Mn2PdPtNi4 (Pmm2)

Mn2PdPtNi4 was modelled from Mn2CoPtNi4 (Pmm2; itself made from MnNi3 by substitution) by replacing Co by Pd.

How was it computed?
VASP relaxed the cell in PBEsol, with PBE PAW potentials (Mn_pv, Ni, Pd, Pt), a 500 eV cutoff, Gaussian smearing of 0.1 eV. That geometry also served for r2SCAN (VASP). A copy was also relaxed with the machine-learned potential PET-OMat-S.

Computing times, on virtual CPUs of a shared server
Method | k-points | One run
PBEsol (VASP) | 10×10×5 | 2.9 min on 6 CPUs
r2SCAN (VASP) | 10×10×5 | 6.7 min on 8 CPUs
PET-OMat-S | n/a | under 1 s on 1 CPU
One run is the wall time to compute the 8-atom cell from scratch, at fixed geometry with those k-points, plus any analysis of its bands, orbitals and charges, which differs between methods.

The density of states is a broadened average over interpolated bands, and can be 20% or more from the value at the Fermi level itself. The formation energy's elemental references include antiferromagnetic fcc Mn. The spins were started parallel, and another order may lie lower.

Where are the atoms?
The crystal is orthorhombic, Pmm2 (No. 25), with a = 3.614 Å, b = 3.673 Å, c = 7.256 Å. Its sites are Mn 1a (0, 0, 0.990), 1a (0, 0, 0.510); Pd 1d (1/2, 1/2, 0.510); Ni 1d (1/2, 1/2, 0.991), 1b (0, 1/2, 0.761), 1c (1/2, 0, 0.760), 1b (0, 1/2, 0.239); Pt 1c (1/2, 0, 0.239).

What does the calculation predict?
Property | PBEsol | PET-OMat-S | r2SCAN
Formation energy (eV/atom) | −0.138 | −0.183 | n/a
Spin moment per atom (μB) | 1.14 | n/a | 1.36
Volume per atom (Å³) | 12.04 | 12.59 | n/a
Bulk modulus (GPa) | n/a | 159 | n/a
Density of states at E_F (states/eV per atom) | 1.03 | n/a | 0.53

It has no band gap in PBEsol, and the states at the Fermi level are mainly Ni d and Mn d.

What is known of its stability?
At 0 K, PET-OMat-S finds no imaginary vibration in a supercell of 32 atoms.